Relaxed structures: ZrTiO4

In ZrTiO4, every O atom was replaced by S or Se. Each began in the structure of ZrTiO4, and the atoms and the lattice relaxed within its symmetry.

ZrTiS4 (P-4m2), unstable to distortion according to a learned potential, relaxed in PBE (VASP):
{"group": "P-4m2", "cell": {"a": 4.321, "c": 6.299}, "sites": [["S", "2g", 0, 0.5, 0.2067], ["S", "2g", 0, 0.5, 0.6864], ["Ti", "1c", 0.5, 0.5, 0.5], ["Zr", "1a", 0, 0, 0]]}

ZrTiSe4 (P-4m2), unstable to distortion according to a learned potential, relaxed in PBE (VASP):
{"group": "P-4m2", "cell": {"a": 4.562, "c": 6.621}, "sites": [["Se", "2g", 0, 0.5, 0.2097], ["Se", "2g", 0, 0.5, 0.6923], ["Ti", "1c", 0.5, 0.5, 0.5], ["Zr", "1a", 0, 0, 0]]}
